Relaxed structures: VRu

In VRu, one V atom in 16 was replaced by Rh, La or Lu. All runs used one cell of 32 atoms, in which the atoms and the lattice relaxed.

Rh substituting for V in VRu (Pm-3m), 1 in 16, relaxed in r2SCAN (our DFT code):
{"group": "Fm-3m", "cell": {"a": 11.97}, "sites": [["Rh", "4a", 0, 0, 0], ["Ru", "32f", 0.1211, 0.1211, 0.3789], ["Ru", "32f", 0.1324, 0.1324, 0.1324], ["V", "4b", 0, 0, 0.5], ["V", "8c", 0.25, 0.25, 0.25], ["V", "24d", 0, 0.25, 0.25], ["V", "24e", 0, 0, 0.2362]]}

Rh substituting for V in VRu (Pm-3m), 1 in 16, relaxed in PBEsol (our DFT code):
{"group": "Fm-3m", "cell": {"a": 11.903}, "sites": [["Rh", "4a", 0, 0, 0], ["Ru", "32f", 0.1211, 0.1211, 0.3789], ["Ru", "32f", 0.1317, 0.1317, 0.1317], ["V", "4b", 0, 0, 0.5], ["V", "8c", 0.25, 0.25, 0.25], ["V", "24d", 0, 0.25, 0.25], ["V", "24e", 0, 0, 0.237]]}

Rh substituting for V in VRu (Pm-3m), 1 in 16, relaxed in r2SCAN+SOC (our DFT code):
{"group": "Fm-3m", "cell": {"a": 11.97}, "sites": [["Rh", "4a", 0, 0, 0], ["Ru", "32f", 0.1211, 0.1211, 0.3789], ["Ru", "32f", 0.1324, 0.1324, 0.1324], ["V", "4b", 0, 0, 0.5], ["V", "8c", 0.25, 0.25, 0.25], ["V", "24d", 0, 0.25, 0.25], ["V", "24e", 0, 0, 0.2363]]}

Rh substituting for V in VRu (Pm-3m), 1 in 16, relaxed in HSE12s (our DFT code):
{"group": "Fm-3m", "cell": {"a": 11.894}, "sites": [["Rh", "4a", 0, 0, 0], ["Ru", "32f", 0.122, 0.122, 0.378], ["Ru", "32f", 0.1336, 0.1336, 0.1336], ["V", "4b", 0, 0, 0.5], ["V", "8c", 0.25, 0.25, 0.25], ["V", "24d", 0, 0.25, 0.25], ["V", "24e", 0, 0, 0.2336]]}

Rh substituting for V in VRu (Pm-3m), 1 in 16, relaxed in HSE06 (our DFT code):
{"group": "Fm-3m", "cell": {"a": 11.919}, "sites": [["Rh", "4a", 0, 0, 0], ["Ru", "32f", 0.1218, 0.1218, 0.3782], ["Ru", "32f", 0.1336, 0.1336, 0.1336], ["V", "4b", 0, 0, 0.5], ["V", "8c", 0.25, 0.25, 0.25], ["V", "24d", 0, 0.25, 0.25], ["V", "24e", 0, 0, 0.2338]]}

La substituting for V in VRu (Pm-3m), 1 in 16, relaxed in r2SCAN (our DFT code):
{"group": "Fm-3m", "cell": {"a": 12.118}, "sites": [["La", "4a", 0, 0, 0], ["Ru", "32f", 0.1248, 0.1248, 0.3752], ["Ru", "32f", 0.135, 0.135, 0.135], ["V", "4b", 0, 0, 0.5], ["V", "8c", 0.25, 0.25, 0.25], ["V", "24d", 0, 0.25, 0.25], ["V", "24e", 0, 0, 0.2608]]}

La substituting for V in VRu (Pm-3m), 1 in 16, relaxed in PBEsol (our DFT code):
{"group": "Fm-3m", "cell": {"a": 12.039}, "sites": [["La", "4a", 0, 0, 0], ["Ru", "32f", 0.1244, 0.1244, 0.3756], ["Ru", "32f", 0.1343, 0.1343, 0.1343], ["V", "4b", 0, 0, 0.5], ["V", "8c", 0.25, 0.25, 0.25], ["V", "24d", 0, 0.25, 0.25], ["V", "24e", 0, 0, 0.2586]]}

La substituting for V in VRu (Pm-3m), 1 in 16, relaxed in vdW-DF3-opt2 (Quantum ESPRESSO):
{"group": "Fm-3m", "cell": {"a": 12.108}, "sites": [["La", "4a", 0, 0, 0], ["Ru", "32f", 0.1243, 0.1243, 0.3757], ["Ru", "32f", 0.1347, 0.1347, 0.1347], ["V", "4b", 0, 0, 0.5], ["V", "8c", 0.25, 0.25, 0.25], ["V", "24d", 0, 0.25, 0.25], ["V", "24e", 0, 0, 0.2588]]}

La substituting for V in VRu (Pm-3m), 1 in 16, relaxed in r2SCAN+SOC (our DFT code):
{"group": "Fm-3m", "cell": {"a": 12.119}, "sites": [["La", "4a", 0, 0, 0], ["Ru", "32f", 0.125, 0.125, 0.375], ["Ru", "32f", 0.1351, 0.1351, 0.1351], ["V", "4b", 0, 0, 0.5], ["V", "8c", 0.25, 0.25, 0.25], ["V", "24d", 0, 0.25, 0.25], ["V", "24e", 0, 0, 0.2612]]}

La substituting for V in VRu (Pm-3m), 1 in 16, relaxed in HSE12s (our DFT code):
{"group": "Fm-3m", "cell": {"a": 12.04}, "sites": [["La", "4a", 0, 0, 0], ["Ru", "32f", 0.121, 0.121, 0.379], ["Ru", "32f", 0.1371, 0.1371, 0.1371], ["V", "4b", 0, 0, 0.5], ["V", "8c", 0.25, 0.25, 0.25], ["V", "24d", 0, 0.25, 0.25], ["V", "24e", 0, 0, 0.2508]]}

La substituting for V in VRu (Pm-3m), 1 in 16, relaxed in HSE06 (our DFT code):
{"group": "Fm-3m", "cell": {"a": 12.086}, "sites": [["La", "4a", 0, 0, 0], ["Ru", "32f", 0.1299, 0.1299, 0.3701], ["Ru", "32f", 0.1334, 0.1334, 0.1334], ["V", "4b", 0, 0, 0.5], ["V", "8c", 0.25, 0.25, 0.25], ["V", "24d", 0, 0.25, 0.25], ["V", "24e", 0, 0, 0.2739]]}

Lu substituting for V in VRu (Pm-3m), 1 in 16, relaxed in r2SCAN (our DFT code):
{"group": "Fm-3m", "cell": {"a": 12.033}, "sites": [["Lu", "4a", 0, 0, 0], ["Ru", "32f", 0.1231, 0.1231, 0.3769], ["Ru", "32f", 0.1309, 0.1309, 0.1309], ["V", "4b", 0, 0, 0.5], ["V", "8c", 0.25, 0.25, 0.25], ["V", "24d", 0, 0.25, 0.25], ["V", "24e", 0, 0, 0.2522]]}

Lu substituting for V in VRu (Pm-3m), 1 in 16, relaxed in PBEsol (our DFT code):
{"group": "Fm-3m", "cell": {"a": 11.967}, "sites": [["Lu", "4a", 0, 0, 0], ["Ru", "32f", 0.1231, 0.1231, 0.3769], ["Ru", "32f", 0.1308, 0.1308, 0.1308], ["V", "4b", 0, 0, 0.5], ["V", "8c", 0.25, 0.25, 0.25], ["V", "24d", 0, 0.25, 0.25], ["V", "24e", 0, 0, 0.2517]]}

Lu substituting for V in VRu (Pm-3m), 1 in 16, relaxed in r2SCAN+SOC (our DFT code):
{"group": "Fm-3m", "cell": {"a": 12.033}, "sites": [["Lu", "4a", 0, 0, 0], ["Ru", "32f", 0.123, 0.123, 0.377], ["Ru", "32f", 0.1309, 0.1309, 0.1309], ["V", "4b", 0, 0, 0.5], ["V", "8c", 0.25, 0.25, 0.25], ["V", "24d", 0, 0.25, 0.25], ["V", "24e", 0, 0, 0.252]]}

Lu substituting for V in VRu (Pm-3m), 1 in 16, relaxed in HSE12s (our DFT code):
{"group": "Fm-3m", "cell": {"a": 11.972}, "sites": [["Lu", "4a", 0, 0, 0], ["Ru", "32f", 0.1212, 0.1212, 0.3788], ["Ru", "32f", 0.1333, 0.1333, 0.1333], ["V", "4b", 0, 0, 0.5], ["V", "8c", 0.25, 0.25, 0.25], ["V", "24d", 0, 0.25, 0.25], ["V", "24e", 0, 0, 0.248]]}

Lu substituting for V in VRu (Pm-3m), 1 in 16, relaxed in HSE06 (our DFT code):
{"group": "Fm-3m", "cell": {"a": 11.988}, "sites": [["Lu", "4a", 0, 0, 0], ["Ru", "32f", 0.1216, 0.1216, 0.3784], ["Ru", "32f", 0.1327, 0.1327, 0.1327], ["V", "4b", 0, 0, 0.5], ["V", "8c", 0.25, 0.25, 0.25], ["V", "24d", 0, 0.25, 0.25], ["V", "24e", 0, 0, 0.249]]}
